Crystal record: NaLiMnI3Br (P1)

NaLiMnI3Br was built from NaLiMnI4 (I-4) by replacing 25% of the I by Br in an ordered pattern.

How was it computed?
r2SCAN: meta-GGA DFT (our DFT code), gave the structure
HSE06: hybrid DFT (our DFT code), relaxed for itself

Computing times, on virtual CPUs of a shared AMD EPYC server
Method | k-points | One run
r2SCAN (our DFT code) | 5×5×5 | 3.9 min on 2 CPUs
r2SCAN+rVV10 (our DFT code) | 5×5×5 | 2.6 min on 6 CPUs
HSE06 (our DFT code) | 3×3×3 | 2.9 min on 2 CPUs
PBEsol+DMFT (w2dynamics) | 6×6×6 | not given
One run is the wall time to compute the 7-atom cell from scratch, at fixed geometry with those k-points, plus any analysis of its bands, orbitals and charges, which differs between methods. Semilocal runs correct the energies, forces and stresses of HSE06 (our DFT code) for a coarse k-mesh, and a single run's time leaves them out. DMFT's k-points and times are for primitive cells, which can have fewer atoms, and one run covers its bands and all the iterations of its loop.

Spin-orbit coupling is left out of the properties listed below, though the crystal holds I. The formation energy's elemental references include the Br2 molecule, the I2 molecule and antiferromagnetic fcc Mn. The HSE06 k-mesh is coarse, which can put its gap about 0.05 eV off. Bulk NaLiMnI3Br was computed with parallel spins. At its relaxed geometry under PBEsol, the lower of two antiparallel starts ends within 15 meV per magnetic atom, so the true order is left open.

Where are the atoms?
The crystal is triclinic (P1). Its primitive cell in JSON:
{"lattice_angstrom": [[3.3214, -3.4874, 5.7204], [-3.4471, 3.4611, 5.7794], [-3.348, -3.4884, -5.7057]], "species": ["Li", "Na", "Mn", "Br", "I", "I", "I"], "fractional": [[0.4876, 0.5086, 0.0026], [0.0017, 0.9727, 0.9973], [0.2485, 0.748, 0.4892], [0.1749, 0.6319, 0.0567], [0.3805, 0.4081, 0.5253], [0.5825, 0.1224, 0.9671], [0.8743, 0.8583, 0.4619]]}

What does the calculation predict?
Band gap (eV): r2SCAN gives 3.32, HSE06 gives 4.52
Formation energy (eV/atom): r2SCAN gives −1.360, HSE06 gives −1.321
Spin moment per atom (μB): r2SCAN gives 0.71, HSE06 gives 0.71
Volume per atom (Å³): r2SCAN gives 38.93, HSE06 gives 40.30

In r2SCAN the valence edge is mainly I p and Mn d; the conduction edge is mainly Mn d. Local-orbital vdW-DF-C09 in the program SIESTA disagrees on the band gap, giving 2.11 eV. PBEsol in our DFT code disagrees on the band gap, giving 2.11 eV. Dynamical mean-field theory (PBEsol+DMFT in w2dynamics; U = 6.8 eV and J = 0.76 eV on Mn d; a static U of 3 eV on Br p and 3 eV on I p) describes the paramagnet at 600 K. Such results depend on U and J, and a gap is typically 0.6 eV off. The paramagnet is an insulator, whose states are 20% Mn d just below the gap and 15% just above. It has a gap of about 4.6 eV and unscreened d moments of up to 4.9 μB.

What is known of its stability?
At 0 K, PBEsol in our DFT code finds no imaginary vibration at the zone centre.